Crystal record: ZrNbAsP (P3m1)

This crystal was derived from TaNbAsP (P3m1; itself made from TaP by substitution) by replacing Ta by Zr.

Method
The geometry is from PBEsol (420 eV cutoff) under symmetry constraints. Values from the machine-learned potential PET-MAD-S 1.6 follow a separate relaxation.

Computing times, on virtual CPUs of a shared Intel Xeon (Granite Rapids) server
Method | k-points | One run
PBEsol | 13×13×6 | 54 s on 1 CPU
PET-MAD-S 1.6 | n/a | under 1 s on 1 CPU
One run is the wall time to compute the 4-atom cell from scratch, at fixed geometry with those k-points, plus any analysis of its bands, orbitals and charges, which differs between methods.

The formation energy's elemental references include orthorhombic P. The plasma energy is the unscreened one, from the bands' slopes on the Fermi surface, which was sampled on a fine grid of its own, and not on the k-mesh. It is not the plasmon's energy, which is shifted by transitions between bands. Among metals that have been measured, Drude fits to optical data mostly come within 10% of such values for simple and noble metals. They are up to about 40% lower for transition metals and their compounds, and lower still for strongly correlated ones. The mean over directions is a root mean square, and can be far from the value in any one direction: here the values in the basal plane and along c differ by a factor of up to 1.8. The resistivity is only the part that phonons cause in a perfect, ordered crystal, by the Boltzmann equation with harmonic phonons and no thermal expansion. In tests, half of 39 compounds measured 1.2 to 2 times PBEsol's, in part from their defects. A third measured more, carbides often several times as much, and a few somewhat less. With a mean free path under about 3 nm a real metal's resistivity begins to saturate. That is left out, and may be why PBEsol puts titanium's and vanadium's about 25% high. The mean over directions is the inverse of the mean conductivity, and is near a polycrystal's value.

Structure
The crystal is trigonal (P3m1). Its primitive cell in POSCAR format:
ZrNbAsP
1.0
3.4474 0 0
-1.7237 2.9855 0
0 0 6.8734
P As Nb Zr
1 1 1 1
Direct
0 0 0.264
0 0 0.7368
0.6667 0.3333 0.4899
0.6667 0.3333 0.0093

Stability
At 0 K, PBEsol finds no imaginary vibration in a supercell of 72 atoms.

Properties
Property | Method and value
Formation energy (eV/atom) | PBEsol gives −1.026, PET-MAD-S 1.6 gives −1.143
Volume per atom (Å³) | PBEsol gives 17.69, PET-MAD-S 1.6 gives 17.99
Resistivity from phonons at 300 K (mean over directions), in μΩ cm | PBEsol gives 68.6
Drude plasma energy (mean over directions), in eV | PBEsol gives 3.14

It has no band gap in PBEsol, and the states at the Fermi level are mainly Zr d and Nb d.